Relaxed structures: ScInSi2O7

A uniaxial stress strained ScInSi2O7 along [010]. Positive strain is tensile. Indices refer to the conventional cell of the ordered crystal (C2). The atoms and the rest of the lattice relaxed, so that the only stress is the imposed one.

ScInSi2O7 (C2), +1% uniaxial strain along [010], relaxed in PBE (VASP):
{"group": "C2", "cell": {"a": 6.637, "b": 8.759, "c": 4.733, "beta": 103.08}, "sites": [["In", "2a", 0, 0.6926, 0], ["O", "2b", 0, 0.9911, 0.5], ["O", "4c", 0.1075, 0.4981, 0.2828], ["O", "4c", 0.2259, 0.1572, 0.2156], ["O", "4c", 0.2402, 0.8465, 0.2102], ["Sc", "2a", 0, 0.3125, 0], ["Si", "4c", 0.2206, 0.0001, 0.4061]]}

ScInSi2O7 (C2), +2% uniaxial strain along [010], relaxed in PBE (VASP):
{"group": "C2", "cell": {"a": 6.624, "b": 8.846, "c": 4.714, "beta": 103.23}, "sites": [["In", "2a", 0, 0.6917, 0], ["O", "2b", 0, 0.9917, 0.5], ["O", "4c", 0.107, 0.4979, 0.283], ["O", "4c", 0.2253, 0.1564, 0.2142], ["O", "4c", 0.2391, 0.8473, 0.2086], ["Sc", "2a", 0, 0.3131, 0], ["Si", "4c", 0.2203, 0.0001, 0.4041]]}

ScInSi2O7 (C2), +3% uniaxial strain along [010], relaxed in PBE (VASP):
{"group": "C2", "cell": {"a": 6.612, "b": 8.933, "c": 4.695, "beta": 103.37}, "sites": [["In", "2a", 0, 0.6908, 0], ["O", "2b", 0, 0.9924, 0.5], ["O", "4c", 0.1065, 0.4977, 0.2831], ["O", "4c", 0.2249, 0.1556, 0.2128], ["O", "4c", 0.238, 0.8481, 0.207], ["Sc", "2a", 0, 0.3137, 0], ["Si", "4c", 0.2199, 0.0001, 0.4022]]}

ScInSi2O7 (C2), +3% uniaxial strain along [010], other dimensions held, relaxed in PBE (VASP):
{"group": "C2", "cell": {"a": 6.649, "b": 8.933, "c": 4.751, "beta": 102.92}, "sites": [["In", "2a", 0, 0.6906, 0], ["O", "2b", 0, 0.993, 0.5], ["O", "4c", 0.1082, 0.4974, 0.2845], ["O", "4c", 0.225, 0.1554, 0.2133], ["O", "4c", 0.238, 0.8483, 0.2078], ["Sc", "2a", 0, 0.3139, 0], ["Si", "4c", 0.22, 0.0001, 0.4037]]}
